Relaxed structures: Pb5SSeTe3

In Pb5SSeTe3, every Pb atom was replaced by Ge or Sn. Each began in the structure of Pb5SSeTe3, and the atoms and the lattice relaxed within its symmetry.

Sn5SSeTe3 (I4mm), held on the lattice of Pb5SSeTe3, relaxed in PBE (VASP):
{"group": "I4mm", "cell": {"a": 4.538, "c": 31.957}, "sites": [["S", "2a", 0, 0, 0.9977], ["Se", "2a", 0, 0, 0.5927], ["Sn", "2a", 0, 0, 0.0973], ["Sn", "2a", 0, 0, 0.3039], ["Sn", "2a", 0, 0, 0.5057], ["Sn", "2a", 0, 0, 0.7015], ["Sn", "2a", 0, 0, 0.9139], ["Te", "2a", 0, 0, 0.1926], ["Te", "2a", 0, 0, 0.3988], ["Te", "2a", 0, 0, 0.7959]]}
